Computed properties of LiTlTaP3 (Ama2)

LiTlTaP3 was derived from LiAlVP3 (Ama2; itself made from LiTi2N3 by substitution) by replacing V by Ta, then replacing Al by Tl.

Method
PBEsol: plane-wave DFT, gave the structure
PET-MAD-S 1.6: machine-learned potential, relaxed for itself

Computing times, on virtual CPUs of a shared Intel Xeon (Granite Rapids) server
Method | k-points | One run
PBEsol | 7×5×5 | 3 min on 1 CPU
PET-MAD-S 1.6 | n/a | 1.4 s on 1 CPU
One run is the wall time to compute the 12-atom cell from scratch, at fixed geometry with those k-points, plus any analysis of its bands, orbitals and charges, which differs between methods.

An atom moved by 1.1 Å as the cell relaxed, so its bonds may not be those that it was built with. The cell's proportions changed by 24% as it relaxed. A machine-learned potential finds that this structure, once disturbed, distorts and gains at least 44 meV per atom. The density of states is a broadened average over interpolated bands, and can be 20% or more from the value at the Fermi level itself. The formation energy's elemental references include orthorhombic P.

Properties
Property | Method and value
Formation energy (eV/atom) | PBEsol gives −0.144, PET-MAD-S 1.6 gives −0.190
Volume per atom (Å³) | PBEsol gives 18.98, PET-MAD-S 1.6 gives 21.32
Density of states within 0.4 eV of E_F (states/eV per atom) | PBEsol gives 0.30

It has no band gap in PBEsol, and the states at the Fermi level are mainly P p and Ta d. r2SCAN in a DFT program has no result, as its relaxation didn't settle in 14 steps.

Stability
At 0 K, PET-MAD-S 1.6 finds it unstable, with imaginary vibration at the zone centre (down to 158i cm⁻¹).

Structure
The crystal is orthorhombic (Ama2). Its primitive cell in POSCAR format:
LiTlTaP3
1.0
0 0 -4.843
7.2791 3.2302 0
7.2791 -3.2302 0
Li Tl P Ta
2 2 6 2
Direct
0.25 0.1641 0.7858
0.75 0.7858 0.1641
0.25 0.5275 0.1861
0.75 0.1861 0.5275
0.75 0.9205 0.374
0.75 0.6602 0.9462
0.25 0.9462 0.6602
0.25 0.374 0.9205
0.75 0.5123 0.5987
0.25 0.5987 0.5123
0.25 0.0042 0.3203
0.75 0.3203 0.0042